Crystal record: Sc4AsTe2Se (I4/mmm)

Sc4AsTe2Se was modelled from Sc4BiTe3 (I4/mmm) by replacing 33.3% of the Te by Se in an ordered pattern, then replacing Bi by As.

The geometry is from r2SCAN (VASP, 450 eV cutoff) under symmetry constraints. Values from PBEsol (VASP), the machine-learned potential MACE-MPA-0 and SOGGA (VASP) follow a separate relaxation.

Computing times, on virtual CPUs of a shared Intel Xeon server
Method | k-points | One run
r2SCAN (VASP) | 9×9×9 | 3.8 min on 6 CPUs
PBEsol (VASP) | 9×9×9 | 3 min on 2 CPUs
SOGGA (VASP) | 9×9×9 | 2.9 min on 2 CPUs
MACE-MPA-0 | n/a | under 1 s on 1 CPU
One run is the wall time to compute the 8-atom cell from scratch, at fixed geometry with those k-points, plus any analysis of its bands, orbitals and charges, which differs between methods.

SOGGA is a GGA for solids, which keeps the gradient expansion to second order. The density of states is a broadened average over interpolated bands, and can be 20% or more from the value at the Fermi level itself.

data_Sc4AsTe2Se
_symmetry_space_group_name_H-M 'I4/mmm'
_symmetry_Int_Tables_number 139
_cell_length_a 5.667
_cell_length_b 5.667
_cell_length_c 11.637
_cell_angle_alpha 90
_cell_angle_beta 90
_cell_angle_gamma 90
loop_
_atom_site_label
_atom_site_fract_x
_atom_site_fract_y
_atom_site_fract_z
Sc1 0 0.5 0
Sc2 0 0 0.2249
Se1 0 0 0.5
Te1 0 0.5 0.25
As1 0 0 0

At 0 K, MACE-MPA-0 finds no imaginary vibration in a supercell of 64 atoms.

Property | Method and value
Formation energy (eV/atom) | r2SCAN gives −1.470, PBEsol gives −1.319, MACE-MPA-0 gives −1.285, SOGGA gives −1.304
Volume per atom (Å³) | r2SCAN gives 23.36, PBEsol gives 22.38, MACE-MPA-0 gives 23.34, SOGGA gives 22.11
Bulk modulus (GPa) | MACE-MPA-0 gives 65
Density of states at E_F (states/eV per atom) | r2SCAN gives 0.47, PBEsol gives 0.49, SOGGA gives 0.48

It has no band gap in r2SCAN, and the states at the Fermi level are mainly Sc d.